Relaxed structures from a DFT study of Mn on Ga's site in Ga2O3 (R-3c)

They can include metastable forms and reference structures, such as a clean host or a free molecule. Learned potentials proposed many of the starting structures, and made any amorphous part.

A periodic cell (Ga75MnO114, atomic moments summing to 3.9 μB), relaxed in r2SCAN:
190
Lattice="7.4783 10.0743 4.4812 12.4638 -1.4392 -4.4812 -4.9855 11.5135 -4.4812" pbc="T T T"
O 8.265 8.446 -7.869
O 5.704 10.225 -7.855
O 8.415 11.471 -7.831
Mn 7.473 10.068 -6.974
Ga 7.496 7.183 -6.461
Ga 4.989 11.525 -6.425
Ga 9.972 11.51 -6.416
O 6.733 8.795 -5.663
O 9.217 4.445 -5.602
O 6.505 5.765 -5.607
O 11.487 5.755 -5.602
O 4.238 7.075 -5.606
O 9.218 7.066 -5.604
O 1.741 8.767 -5.604
O 11.709 8.764 -5.602
O 4.007 10.08 -5.603
O 9.011 10.09 -5.561
O 1.736 11.386 -5.601
O 11.711 11.384 -5.602
O 4.224 13.093 -5.6
O 9.209 13.081 -5.604
O 6.493 14.405 -5.598
O 11.481 14.389 -5.606
O 9.214 15.702 -5.604
O 6.692 11.42 -5.533
Ga 7.48 4.321 -4.779
Ga 12.462 4.312 -4.777
Ga 0.007 8.635 -4.779
Ga 4.987 8.647 -4.784
Ga 9.976 8.631 -4.768
Ga 2.488 12.958 -4.78
Ga 7.473 12.976 -4.761
Ga 12.466 12.954 -4.777
Ga 9.974 17.271 -4.779
Ga 12.45 1.43 -4.189
Ga 4.99 5.763 -4.193
Ga 9.971 5.756 -4.191
Ga -2.484 10.059 -4.191
Ga 2.493 10.078 -4.188
Ga 7.489 10.105 -4.172
Ga 12.466 10.075 -4.187
Ga 4.981 14.398 -4.185
Ga 9.974 14.395 -4.189
Ga 12.469 18.711 -4.19
O 8.445 0.012 -3.358
O 10.723 1.317 -3.355
O 8.231 3.014 -3.362
O 13.214 2.998 -3.361
O 5.964 4.323 -3.364
O 10.95 4.32 -3.363
O 3.256 5.629 -3.36
O 8.235 5.632 -3.363
O 13.218 5.625 -3.362
O 0.764 7.325 -3.362
O 5.753 7.339 -3.385
O 10.725 7.327 -3.36
O -1.499 8.624 -3.364
O 3.476 8.638 -3.364
O 8.453 8.642 -3.367
O 13.443 8.633 -3.363
O 0.758 9.947 -3.362
O 5.747 9.943 -3.368
O 10.734 9.947 -3.351
O -1.745 11.64 -3.357
O 3.25 11.647 -3.364
O 13.221 11.644 -3.362
O 0.976 12.954 -3.362
O 10.954 12.956 -3.363
O -1.759 14.25 -3.361
O 3.244 14.265 -3.363
O 8.239 14.27 -3.358
O 13.222 14.262 -3.364
O 15.721 15.936 -3.366
O 5.744 15.964 -3.361
O 10.731 15.962 -3.364
O 8.462 17.271 -3.363
O 13.446 17.268 -3.368
O 10.728 18.581 -3.364
O 8.241 11.66 -3.342
O 5.962 12.973 -3.338
Ga 4.985 2.883 -2.533
Ga 9.967 2.886 -2.533
Ga 14.949 2.877 -2.536
Ga -2.485 7.189 -2.539
Ga 2.498 7.196 -2.535
Ga 7.482 7.201 -2.54
Ga 12.462 7.196 -2.534
Ga 0 11.512 -2.536
Ga 4.987 11.517 -2.539
Ga 9.978 11.52 -2.529
Ga 14.956 11.511 -2.535
Ga 2.492 15.832 -2.538
Ga 7.482 15.835 -2.532
Ga 12.468 15.833 -2.54
Ga 9.973 20.152 -2.54
Ga 7.476 4.322 -1.95
Ga 4.987 8.636 -1.952
Ga 4.99 17.263 -1.952
Ga 9.976 17.272 -1.951
Ga 4.987 0 -1.947
Ga 2.49 4.313 -1.941
Ga 12.461 4.32 -1.948
Ga 0.003 8.635 -1.949
Ga 9.973 8.64 -1.943
Ga 14.953 8.635 -1.95
Ga 17.448 12.949 -1.947
Ga 2.494 12.952 -1.949
Ga 7.481 12.957 -1.935
Ga 12.466 12.957 -1.949
Ga 0 17.27 -1.946
O 4.228 1.566 -1.118
O 1.51 2.866 -1.108
O 6.493 2.884 -1.121
O -0.757 4.184 -1.121
O 4.224 4.185 -1.115
O 9.211 4.195 -1.122
O 1.736 5.883 -1.119
O 6.716 5.89 -1.128
O 11.707 5.889 -1.123
O 16.693 5.885 -1.124
O 4.008 7.195 -1.126
O 8.99 7.2 -1.124
O 13.975 7.195 -1.122
O 1.738 8.504 -1.123
O 6.722 8.506 -1.125
O 11.709 8.507 -1.12
O 16.687 8.503 -1.131
O 4.23 10.204 -1.126
O 9.215 10.207 -1.118
O 14.198 10.205 -1.123
O 1.514 11.513 -1.122
O 6.499 11.512 -1.12
O 11.485 11.519 -1.118
O 16.466 11.513 -1.12
O 4.228 12.823 -1.12
O 9.219 12.828 -1.112
O 14.201 12.826 -1.122
O 1.736 14.52 -1.122
O 6.729 14.525 -1.114
O 11.711 14.526 -1.122
O 4.008 15.826 -1.126
O 8.998 15.834 -1.118
O 1.739 17.139 -1.124
O 6.727 17.14 -1.121
O 4.239 18.83 -1.142
O 6.501 20.149 -1.12
Ga 2.495 1.422 -0.297
Ga 4.983 5.756 -0.295
Ga 9.972 5.762 -0.297
Ga 2.495 10.073 -0.297
Ga 7.478 10.074 -0.294
Ga 12.464 10.076 -0.296
Ga 17.437 10.067 -0.291
Ga 4.988 14.391 -0.296
Ga 9.976 14.396 -0.29
Ga 2.507 18.709 -0.305
Ga 4.975 2.876 0.297
Ga 2.49 7.194 0.294
Ga 7.476 7.195 0.291
Ga 12.467 7.196 0.294
Ga 4.983 11.514 0.292
Ga 9.972 11.516 0.298
Ga 14.952 11.519 0.295
Ga 2.496 15.823 0.29
Ga 7.483 15.832 0.298
O 5.736 4.444 1.12
O 3.469 5.753 1.119
O 8.457 5.755 1.113
O 5.74 7.065 1.117
O 10.731 7.067 1.113
O 3.248 8.762 1.115
O 8.232 8.764 1.116
O 13.22 8.767 1.119
O 5.965 10.075 1.117
O 10.951 10.074 1.12
O 3.247 11.382 1.117
O 8.235 11.384 1.121
O 13.216 11.389 1.121
O 5.742 13.08 1.118
O 10.727 13.084 1.126
O 3.475 14.385 1.118
O 8.461 14.39 1.128
O 5.747 15.697 1.12
Ga 4.985 8.636 1.943
Ga 9.97 8.632 1.941
Ga 7.476 12.948 1.947
Ga 7.476 10.074 2.535
O 6.498 8.635 3.357
O 9.214 9.94 3.358
O 6.714 11.642 3.359

A periodic cell (Ga75MnO114, charge -1, atomic moments summing to 4.8 μB), relaxed in r2SCAN:
190
Lattice="7.4783 10.0743 4.4812 12.4638 -1.4392 -4.4812 -4.9855 11.5135 -4.4812" pbc="T T T"
O 8.286 8.37 -7.879
O 5.599 10.226 -7.879
O 8.549 11.625 -7.879
Mn 7.478 10.073 -7.132
Ga 7.481 7.214 -6.425
Ga 5 11.501 -6.425
Ga 9.953 11.506 -6.425
O 9.216 4.437 -5.598
O 6.495 5.752 -5.603
O 11.486 5.755 -5.605
O 4.219 7.058 -5.598
O 9.225 7.056 -5.596
O 1.733 8.761 -5.605
O 11.719 8.758 -5.598
O 3.991 10.069 -5.595
O 1.728 11.385 -5.598
O 11.712 11.383 -5.603
O 4.226 13.085 -5.603
O 9.217 13.095 -5.596
O 6.496 14.404 -5.598
O 11.489 14.397 -5.597
O 9.214 15.704 -5.606
O 6.706 8.712 -5.537
O 9.043 10.086 -5.537
O 6.685 11.422 -5.537
Ga 7.477 4.318 -4.782
Ga 12.462 4.322 -4.779
Ga 0.005 8.632 -4.778
Ga 4.984 8.627 -4.766
Ga 9.977 8.637 -4.766
Ga 2.494 12.952 -4.782
Ga 7.473 12.956 -4.766
Ga 12.463 12.95 -4.782
Ga 9.966 17.265 -4.778
Ga 12.467 1.458 -4.189
Ga 4.985 5.755 -4.19
Ga 9.969 5.758 -4.189
Ga -2.479 10.06 -4.189
Ga 2.495 10.073 -4.189
Ga 7.478 10.074 -4.249
Ga 12.465 10.075 -4.19
Ga 4.984 14.392 -4.19
Ga 9.97 14.389 -4.19
Ga 12.445 18.703 -4.189
O 8.416 0.03 -3.35
O 10.732 1.32 -3.361
O 8.231 3.014 -3.364
O 13.224 3.033 -3.365
O 5.965 4.315 -3.364
O 10.948 4.32 -3.362
O 3.247 5.627 -3.362
O 8.231 5.63 -3.364
O 13.219 5.636 -3.364
O 0.764 7.321 -3.364
O 10.729 7.321 -3.356
O -1.493 8.617 -3.365
O 3.468 8.634 -3.356
O 13.444 8.633 -3.363
O 0.76 9.945 -3.362
O -1.73 11.633 -3.361
O 3.253 11.643 -3.364
O 13.221 11.643 -3.364
O 10.95 12.948 -3.364
O 0.987 12.951 -3.364
O -1.688 14.283 -3.35
O 3.248 14.263 -3.364
O 8.237 14.266 -3.356
O 13.216 14.256 -3.364
O 15.707 15.907 -3.35
O 5.742 15.961 -3.362
O 10.726 15.956 -3.362
O 8.451 17.264 -3.364
O 13.432 17.268 -3.361
O 10.702 18.571 -3.365
O 5.725 7.306 -3.332
O 8.464 8.64 -3.346
O 5.743 9.937 -3.346
O 10.752 9.939 -3.332
O 8.226 11.645 -3.346
O 5.957 12.976 -3.332
Ga 4.981 2.883 -2.534
Ga 9.969 2.876 -2.536
Ga 14.962 2.874 -2.538
Ga -2.5 7.192 -2.538
Ga 2.495 7.196 -2.533
Ga 7.477 7.205 -2.543
Ga 12.461 7.197 -2.533
Ga -0.001 11.515 -2.536
Ga 4.995 11.508 -2.543
Ga 9.962 11.507 -2.543
Ga 14.953 11.507 -2.534
Ga 2.499 15.831 -2.534
Ga 7.477 15.827 -2.533
Ga 12.466 15.83 -2.536
Ga 9.971 20.155 -2.538
Ga 2.497 4.325 -1.954
Ga 7.479 4.323 -1.953
Ga 12.463 4.32 -1.951
Ga 0.003 8.633 -1.95
Ga 14.947 8.634 -1.954
Ga 2.497 12.947 -1.953
Ga 12.457 12.95 -1.953
Ga 4.99 17.262 -1.954
Ga 9.968 17.267 -1.95
Ga 4.981 0.002 -1.944
Ga 4.987 8.636 -1.944
Ga 9.968 8.636 -1.944
Ga 7.478 12.949 -1.944
Ga 17.448 12.947 -1.944
Ga 0.004 17.271 -1.944
O 1.52 2.896 -1.151
O 16.673 8.502 -1.151
O 4.241 18.822 -1.151
O 4.23 1.574 -1.12
O 6.5 2.881 -1.124
O -0.755 4.193 -1.125
O 4.234 4.196 -1.127
O 9.213 4.191 -1.122
O 1.737 5.89 -1.122
O 6.723 5.885 -1.12
O 11.706 5.884 -1.122
O 16.686 5.883 -1.124
O 4.003 7.197 -1.116
O 8.991 7.194 -1.119
O 13.971 7.194 -1.122
O 1.736 8.505 -1.122
O 6.721 8.504 -1.112
O 11.707 8.502 -1.116
O 4.228 10.203 -1.119
O 9.215 10.203 -1.112
O 14.19 10.203 -1.127
O 1.516 11.512 -1.122
O 6.497 11.514 -1.112
O 11.482 11.514 -1.119
O 16.462 11.511 -1.12
O 4.228 12.821 -1.12
O 9.215 12.823 -1.119
O 14.195 12.823 -1.125
O 1.738 14.516 -1.125
O 6.724 14.521 -1.116
O 11.705 14.517 -1.122
O 4.01 15.822 -1.126
O 8.991 15.83 -1.122
O 1.741 17.135 -1.12
O 6.725 17.136 -1.122
O 6.502 20.143 -1.124
Ga 2.491 1.459 -0.287
Ga 4.987 5.76 -0.295
Ga 9.972 5.757 -0.297
Ga 2.493 10.072 -0.297
Ga 7.478 10.073 -0.292
Ga 12.459 10.073 -0.295
Ga 17.432 10.062 -0.286
Ga 4.988 14.387 -0.295
Ga 9.969 14.391 -0.297
Ga 2.51 18.699 -0.286
Ga 5 2.885 0.295
Ga 2.492 7.195 0.295
Ga 7.479 7.194 0.293
Ga 12.465 7.195 0.295
Ga 4.984 11.513 0.292
Ga 9.972 11.514 0.293
Ga 14.942 11.522 0.295
Ga 2.491 15.813 0.295
Ga 7.478 15.831 0.295
O 5.753 4.455 1.119
O 3.476 5.759 1.119
O 8.459 5.752 1.113
O 5.742 7.069 1.122
O 10.73 7.066 1.113
O 3.247 8.761 1.113
O 8.232 8.762 1.119
O 13.215 8.766 1.119
O 5.964 10.076 1.119
O 10.948 10.072 1.122
O 3.246 11.384 1.113
O 8.237 11.383 1.119
O 13.206 11.389 1.119
O 5.744 13.08 1.122
O 10.729 13.084 1.113
O 3.474 14.376 1.119
O 8.456 14.394 1.113
O 5.742 15.697 1.119
Ga 4.985 8.639 1.948
Ga 9.966 8.631 1.948
Ga 7.483 12.95 1.947
Ga 7.478 10.073 2.542
O 6.497 8.633 3.363
O 9.216 9.944 3.363
O 6.72 11.643 3.363

A periodic cell (Ga75MnO114, charge +1, atomic moments summing to 2.9 μB), relaxed in r2SCAN:
190
Lattice="7.4783 10.0743 4.4812 12.4638 -1.4392 -4.4812 -4.9855 11.5135 -4.4812" pbc="T T T"
O 8.213 8.598 -7.801
O 5.832 10.179 -7.801
O 8.392 11.449 -7.801
Mn 7.48 10.075 -6.902
Ga 7.475 7.177 -6.435
Ga 4.972 11.527 -6.435
Ga 9.99 11.52 -6.436
O 9.212 4.455 -5.608
O 6.498 5.759 -5.602
O 11.48 5.759 -5.601
O 4.238 7.073 -5.605
O 9.205 7.076 -5.61
O 1.741 8.767 -5.601
O 6.739 8.788 -5.623
O 11.698 8.768 -5.605
O 4.019 10.079 -5.609
O 8.963 10.078 -5.623
O 1.746 11.383 -5.608
O 6.735 11.358 -5.622
O 11.707 11.383 -5.603
O 4.231 13.082 -5.602
O 9.213 13.068 -5.61
O 6.5 14.382 -5.605
O 11.479 14.386 -5.608
O 9.216 15.697 -5.601
Ga 7.478 4.314 -4.775
Ga 12.461 4.313 -4.778
Ga -0.002 8.64 -4.778
Ga 4.969 8.641 -4.77
Ga 9.976 8.618 -4.77
Ga 2.491 12.956 -4.775
Ga 7.492 12.966 -4.771
Ga 12.468 12.954 -4.775
Ga 9.977 17.271 -4.778
Ga 12.454 1.428 -4.19
Ga 4.986 5.758 -4.186
Ga 9.971 5.751 -4.187
Ga -2.497 10.09 -4.19
Ga 2.488 10.079 -4.186
Ga 12.464 10.074 -4.186
Ga 4.987 14.393 -4.186
Ga 9.978 14.395 -4.187
Ga 12.48 18.707 -4.19
Ga 7.479 10.075 -4.115
O 8.484 -0.018 -3.371
O 10.721 1.298 -3.36
O 8.236 3.004 -3.362
O 13.214 2.99 -3.36
O 5.967 4.32 -3.362
O 10.952 4.314 -3.363
O 3.251 5.63 -3.36
O 8.236 5.625 -3.362
O 13.218 5.621 -3.359
O 0.752 7.332 -3.36
O 5.751 7.339 -3.378
O 10.724 7.324 -3.362
O 3.474 8.64 -3.362
O 8.458 8.629 -3.369
O 13.442 8.635 -3.36
O -1.524 8.651 -3.361
O 0.753 9.948 -3.363
O 5.737 9.95 -3.368
O 10.712 9.947 -3.378
O 3.247 11.644 -3.362
O 8.241 11.646 -3.368
O 13.219 11.643 -3.361
O -1.743 11.656 -3.361
O 5.973 12.939 -3.378
O 0.977 12.954 -3.362
O 10.954 12.955 -3.362
O -1.763 14.252 -3.371
O 3.252 14.262 -3.361
O 8.239 14.261 -3.362
O 13.224 14.266 -3.362
O 5.744 15.959 -3.359
O 10.732 15.963 -3.363
O 15.717 15.991 -3.372
O 8.467 17.271 -3.36
O 13.459 17.271 -3.361
O 10.748 18.584 -3.36
Ga 4.989 2.88 -2.538
Ga 9.97 2.883 -2.535
Ga 14.95 2.881 -2.539
Ga -2.486 7.202 -2.539
Ga 2.49 7.197 -2.534
Ga 7.48 7.187 -2.53
Ga 12.466 7.194 -2.533
Ga 0.005 11.513 -2.535
Ga 4.977 11.518 -2.53
Ga 9.979 11.52 -2.53
Ga 14.955 11.516 -2.538
Ga 2.492 15.828 -2.538
Ga 7.481 15.834 -2.534
Ga 12.462 15.828 -2.535
Ga 9.973 20.142 -2.538
Ga 4.993 -0.003 -1.952
Ga 17.449 12.961 -1.952
Ga -0.006 17.266 -1.952
Ga 2.491 4.316 -1.942
Ga 7.479 4.316 -1.945
Ga 12.463 4.316 -1.946
Ga 0 8.638 -1.946
Ga 4.984 8.633 -1.939
Ga 9.975 8.635 -1.94
Ga 14.96 8.635 -1.942
Ga 2.491 12.954 -1.945
Ga 7.478 12.956 -1.94
Ga 12.466 12.954 -1.946
Ga 4.985 17.273 -1.942
Ga 9.974 17.27 -1.946
O 4.24 1.566 -1.124
O 1.507 2.863 -1.102
O 6.499 2.88 -1.12
O -0.759 4.181 -1.119
O 4.226 4.183 -1.117
O 9.217 4.188 -1.121
O 1.734 5.883 -1.119
O 6.721 5.887 -1.123
O 11.709 5.885 -1.119
O 16.701 5.887 -1.119
O 4.004 7.196 -1.121
O 8.991 7.197 -1.12
O 13.981 7.195 -1.118
O 1.736 8.506 -1.119
O 6.724 8.507 -1.125
O 11.71 8.504 -1.121
O 16.711 8.509 -1.103
O 4.23 10.204 -1.119
O 9.214 10.204 -1.125
O 14.207 10.203 -1.117
O 1.512 11.513 -1.12
O 6.499 11.512 -1.125
O 11.484 11.512 -1.123
O 16.467 11.524 -1.124
O 4.231 12.824 -1.123
O 9.216 12.823 -1.12
O 14.2 12.823 -1.12
O 1.737 14.521 -1.12
O 6.723 14.523 -1.121
O 11.708 14.523 -1.121
O 4.003 15.837 -1.117
O 8.992 15.833 -1.119
O 1.729 17.133 -1.124
O 6.722 17.145 -1.119
O 4.219 18.852 -1.103
O 6.494 20.156 -1.119
Ga 2.515 1.433 -0.318
Ga 4.983 5.755 -0.297
Ga 9.972 5.757 -0.291
Ga 2.493 10.074 -0.292
Ga 7.479 10.075 -0.293
Ga 12.468 10.073 -0.297
Ga 17.445 10.097 -0.317
Ga 4.986 14.396 -0.297
Ga 9.972 14.393 -0.292
Ga 2.476 18.693 -0.318
Ga 4.982 2.879 0.294
Ga 2.49 7.196 0.297
Ga 7.479 7.195 0.296
Ga 12.466 7.193 0.297
Ga 4.985 11.515 0.296
Ga 9.973 11.515 0.296
Ga 14.959 11.51 0.294
Ga 2.496 15.834 0.294
Ga 7.481 15.835 0.297
O 5.737 4.444 1.119
O 3.47 5.754 1.119
O 8.46 5.759 1.126
O 5.743 7.066 1.119
O 10.727 7.067 1.126
O 3.25 8.766 1.127
O 8.234 8.766 1.124
O 13.225 8.764 1.12
O 5.968 10.075 1.124
O 10.953 10.076 1.119
O 3.251 11.383 1.126
O 8.235 11.384 1.124
O 13.226 11.382 1.119
O 5.741 13.084 1.119
O 10.726 13.082 1.126
O 3.474 14.398 1.119
O 8.46 14.392 1.126
O 5.742 15.707 1.119
Ga 4.989 8.633 1.942
Ga 9.973 8.639 1.942
Ga 7.476 12.953 1.942
Ga 7.479 10.075 2.535
O 6.504 8.633 3.366
O 9.215 9.951 3.365
O 6.718 11.639 3.365

A periodic cell (Ga75MnO114, charge +3, atomic moments summing to 1.1 μB), relaxed in r2SCAN:
190
Lattice="7.4783 10.0743 4.4812 12.4638 -1.4392 -4.4812 -4.9855 11.5135 -4.4812" pbc="T T T"
O 8.225 8.664 -7.798
O 5.869 10.16 -7.798
O 8.344 11.441 -7.787
Mn 7.486 10.078 -6.922
Ga 7.454 7.158 -6.422
Ga 4.971 11.544 -6.43
Ga 10.017 11.518 -6.427
O 9.21 4.471 -5.611
O 6.491 5.745 -5.599
O 11.476 5.769 -5.603
O 4.241 7.073 -5.606
O 9.198 7.097 -5.632
O 1.75 8.771 -5.602
O 6.752 8.791 -5.628
O 11.703 8.776 -5.608
O 4.033 10.081 -5.623
O 8.964 10.091 -5.625
O 6.736 11.347 -5.623
O 1.757 11.384 -5.608
O 11.725 11.386 -5.597
O 4.23 13.094 -5.601
O 9.208 13.062 -5.626
O 6.502 14.385 -5.608
O 11.475 14.38 -5.612
O 9.217 15.696 -5.603
Ga 7.479 4.31 -4.771
Ga 12.462 4.324 -4.781
Ga 0.01 8.638 -4.782
Ga 4.973 8.643 -4.766
Ga 9.976 8.625 -4.768
Ga 2.492 12.961 -4.774
Ga 7.494 12.966 -4.767
Ga 12.475 12.958 -4.774
Ga 9.978 17.271 -4.781
Ga 12.439 1.449 -4.207
Ga 9.974 5.748 -4.183
Ga 4.985 5.76 -4.182
Ga -2.464 10.096 -4.204
Ga 2.489 10.082 -4.184
Ga 12.466 10.072 -4.183
Ga 4.991 14.396 -4.183
Ga 9.981 14.4 -4.187
Ga 12.479 18.696 -4.196
Ga 7.481 10.078 -4.111
O 8.497 -0.019 -3.375
O 10.717 1.296 -3.361
O 8.237 3.006 -3.365
O 13.213 2.995 -3.365
O 5.969 4.323 -3.357
O 10.955 4.314 -3.363
O 3.25 5.633 -3.358
O 8.239 5.629 -3.367
O 13.217 5.622 -3.361
O 0.755 7.335 -3.361
O 5.755 7.341 -3.381
O 10.724 7.324 -3.367
O 3.475 8.645 -3.361
O 8.462 8.631 -3.365
O 13.443 8.635 -3.358
O -1.516 8.655 -3.36
O 0.754 9.95 -3.365
O 5.738 9.949 -3.364
O 10.714 9.948 -3.379
O 3.251 11.646 -3.365
O 13.221 11.643 -3.362
O -1.74 11.671 -3.363
O 8.243 11.651 -3.365
O 5.976 12.94 -3.38
O 0.981 12.959 -3.361
O 10.956 12.957 -3.365
O -1.768 14.244 -3.374
O 3.256 14.264 -3.359
O 8.244 14.261 -3.364
O 13.226 14.266 -3.364
O 5.75 15.962 -3.361
O 10.735 15.967 -3.367
O 15.714 16.009 -3.376
O 8.472 17.273 -3.359
O 13.472 17.27 -3.359
O 10.75 18.582 -3.362
Ga 4.994 2.881 -2.541
Ga 9.97 2.885 -2.535
Ga 14.948 2.883 -2.543
Ga -2.483 7.21 -2.545
Ga 2.493 7.203 -2.536
Ga 7.483 7.188 -2.529
Ga 12.464 7.195 -2.534
Ga 0.012 11.517 -2.536
Ga 4.979 11.52 -2.528
Ga 9.982 11.523 -2.53
Ga 14.957 11.518 -2.538
Ga 2.497 15.829 -2.54
Ga 7.488 15.833 -2.536
Ga 12.46 15.826 -2.534
Ga 9.98 20.139 -2.541
Ga 5.009 -0.003 -1.961
Ga 17.447 12.976 -1.96
Ga -0.013 17.261 -1.961
Ga 2.493 4.322 -1.943
Ga 7.482 4.32 -1.942
Ga 12.463 4.32 -1.942
Ga 0.003 8.645 -1.946
Ga 4.987 8.638 -1.935
Ga 9.975 8.638 -1.936
Ga 14.961 8.635 -1.943
Ga 2.497 12.959 -1.944
Ga 7.48 12.958 -1.938
Ga 12.467 12.959 -1.942
Ga 4.991 17.276 -1.941
Ga 9.977 17.271 -1.945
O 4.263 1.571 -1.133
O 1.503 2.866 -1.094
O 6.503 2.885 -1.121
O -0.759 4.192 -1.125
O 4.224 4.183 -1.112
O 9.22 4.192 -1.119
O 1.735 5.889 -1.119
O 6.723 5.891 -1.122
O 11.712 5.891 -1.118
O 16.706 5.888 -1.123
O 4.006 7.199 -1.122
O 8.994 7.199 -1.118
O 13.983 7.198 -1.119
O 1.737 8.509 -1.116
O 6.726 8.51 -1.118
O 11.71 8.509 -1.119
O 16.718 8.505 -1.094
O 4.234 10.208 -1.115
O 9.216 10.208 -1.121
O 14.214 10.204 -1.115
O 1.518 11.515 -1.122
O 6.502 11.515 -1.121
O 11.487 11.514 -1.125
O 16.462 11.54 -1.131
O 4.235 12.828 -1.122
O 9.218 12.826 -1.115
O 14.199 12.823 -1.121
O 1.744 14.523 -1.12
O 6.726 14.527 -1.121
O 11.708 14.526 -1.121
O 4.005 15.846 -1.113
O 8.993 15.835 -1.119
O 1.724 17.12 -1.131
O 6.725 17.148 -1.118
O 4.225 18.865 -1.09
O 6.5 20.159 -1.124
Ga 2.548 1.453 -0.336
Ga 4.984 5.758 -0.304
Ga 9.975 5.758 -0.292
Ga 2.495 10.077 -0.292
Ga 7.481 10.078 -0.295
Ga 12.472 10.076 -0.302
Ga 17.43 10.112 -0.333
Ga 4.989 14.4 -0.304
Ga 9.975 14.397 -0.293
Ga 2.477 18.667 -0.338
Ga 4.992 2.886 0.294
Ga 2.489 7.198 0.296
Ga 7.481 7.197 0.295
Ga 12.471 7.193 0.297
Ga 4.985 11.516 0.294
Ga 9.974 11.518 0.294
Ga 14.959 11.513 0.295
Ga 2.498 15.833 0.295
Ga 7.482 15.839 0.295
O 5.74 4.448 1.118
O 3.472 5.757 1.118
O 8.464 5.765 1.133
O 5.747 7.068 1.123
O 10.731 7.065 1.13
O 3.248 8.768 1.127
O 8.24 8.769 1.13
O 13.227 8.765 1.118
O 5.967 10.073 1.131
O 10.952 10.081 1.125
O 3.254 11.382 1.13
O 8.234 11.388 1.128
O 13.228 11.381 1.115
O 5.739 13.085 1.119
O 10.727 13.084 1.128
O 3.475 14.403 1.12
O 8.463 14.396 1.131
O 5.743 15.71 1.117
Ga 4.983 8.63 1.933
Ga 9.982 8.637 1.93
Ga 7.473 12.96 1.93
Ga 7.478 10.079 2.533
O 6.523 8.634 3.382
O 9.206 9.974 3.387
O 6.712 11.639 3.371

A periodic cell (Ga31MnO48, charge +4), relaxed in HSE06:
80
Lattice="-4.9855 -8.6352 0 -9.971 0 0 -4.9855 -2.8784 -8.9624" pbc="T T T"
Ga -10.072 -8.541 -8.759
Ga -7.509 -4.456 -8.761
Ga -12.326 -4.278 -8.759
Ga -14.954 -8.634 -8.648
O -13.91 -10.087 -7.854
O -16.731 -8.81 -7.853
O -9.236 -7.085 -7.864
O -14.218 -7.002 -7.854
O -11.484 -5.73 -7.865
O -9.186 -4.459 -7.864
O -11.729 -8.8 -7.831
O -6.45 -5.76 -7.833
O -11.726 -2.708 -7.832
O -9.252 -10.235 -7.679
O -14.204 -4.139 -7.676
O -6.44 -2.895 -7.678
Ga -7.516 -7.221 -7.025
Ga -12.463 -7.149 -7.025
Ga -9.926 -2.902 -7.028
Mn -4.98 -2.878 -7.004
Ga -9.969 -5.758 -6.416
Ga -17.317 -10.076 -6.345
Ga -12.523 -9.965 -6.346
Ga -15.018 -5.868 -6.343
O -8.256 -8.56 -5.658
O -13.248 -5.847 -5.653
O -8.4 -2.875 -5.661
O -10.739 -10.275 -5.614
O -15.629 -10.214 -5.583
O -13.254 -8.44 -5.583
O -15.977 -7.264 -5.582
O -10.962 -7.2 -5.621
O -8.222 -5.9 -5.623
O -10.723 -4.176 -5.622
O -5.669 -4.172 -5.616
O -13.495 -2.831 -5.624
Ga -9.954 -8.621 -4.789
Ga -12.457 -4.337 -4.787
Ga -7.494 -4.315 -4.792
Ga -14.954 -8.637 -4.707
Ga -12.458 -7.204 -4.179
Ga -7.471 -7.19 -4.179
Ga -9.978 -2.881 -4.178
Ga -4.986 -2.88 -4.104
O -11.477 -8.651 -3.393
O -9.194 -7.334 -3.374
O -11.723 -5.639 -3.372
O -6.713 -5.615 -3.394
O -8.989 -4.3 -3.375
O -3.998 -4.33 -3.368
O -11.718 -3.01 -3.392
O -6.734 -3.007 -3.366
O -4.219 -1.302 -3.366
O -6.495 -8.635 -3.329
O -14.196 -7.326 -3.327
O -9.216 -1.31 -3.328
Ga -9.969 -5.759 -2.584
Ga -4.996 -5.76 -2.584
Ga -2.481 -1.452 -2.584
Ga -7.475 -1.429 -2.581
Ga -9.92 -8.649 -1.972
Ga -12.496 -4.357 -1.971
Ga -7.49 -4.269 -1.972
Ga -14.956 -8.636 -1.909
O -5.756 -4.436 -1.16
O -3.253 -2.775 -1.158
O -5.942 -1.434 -1.157
O -8.179 -8.78 -1.069
O -10.645 -7.085 -1.141
O -13.481 -5.8 -1.07
O -8.485 -5.68 -1.141
O -10.777 -4.512 -1.141
O -8.25 -2.695 -1.071
O -13.225 -8.722 -1.039
O -5.777 -7.098 -1.038
O -10.91 -1.456 -1.041
Ga -12.341 -7.166 -0.4
Ga -7.565 -7.109 -0.401
Ga -10.004 -2.997 -0.4
Ga -4.985 -2.881 -0.311
